Crystal record: Pt3Ni5Ge3Si5 (Pm)

The starting structure is that of NiSi (Pnma), with 3/8 of the Ni replaced by Pt and 3/8 of the Si replaced by Ge in one ordered arrangement.

PBEsol: plane-wave DFT (VASP), gave the structure
SevenNet-l3i5: machine-learned potential, relaxed for itself

Computing times, on virtual CPUs of a shared server
Method | k-points | One run
PBEsol (VASP) | 6×10×3 | 3.3 min on 8 CPUs
r2SCAN (VASP) | 6×10×3 | 4.8 min on 12 CPUs
SevenNet-l3i5 | n/a | 1.1 s on 1 CPU
One run is the wall time to compute the 16-atom cell from scratch, at fixed geometry with those k-points, plus any analysis of its bands, orbitals and charges, which differs between methods.

The density of states is a broadened average over interpolated bands, and can be 20% or more from the value at the Fermi level itself. The properties listed below are for a state with no moment on Ni. The k-mesh alone can make changes of about 3% in the density of states, so its trend here is hardly resolved.

The crystal is monoclinic (Pm). Its primitive cell in extended XYZ format, in Å:
16
Lattice="0 5.3351 -0.001 3.4775 0 0 0 0.0233 -11.6686" pbc="T T T"
Si 1.739 1.647 -5.482
Si 0 3.532 -0.409
Si 1.739 4.321 -9.121
Si 0 1.017 -8.184
Si 1.739 1.815 -11.102
Ni 1.739 2.681 -1.71
Ni 0 0.08 -4.851
Ni 0 2.691 -9.797
Ni 1.739 2.569 -7.697
Ni 1.739 5.346 -7.01
Ge 1.739 4.422 -3.475
Ge 0 1.045 -2.4
Ge 0 3.71 -6.507
Pt 0 2.685 -4.144
Pt 1.739 5.292 -1.022
Pt 0 5.351 -10.446

Method | Formation energy (eV/atom) | Volume per atom (Å³) | Bulk modulus (GPa) | Density of states within 0.4 eV of E_F (states/eV per atom)
PBEsol | −0.547 | 13.53 | n/a | 0.31
SevenNet-l3i5 | −0.505 | 13.90 | 159 | n/a

It has no band gap in PBEsol.

At 0 K, SevenNet-l3i5 finds no imaginary vibration in a supercell of 64 atoms.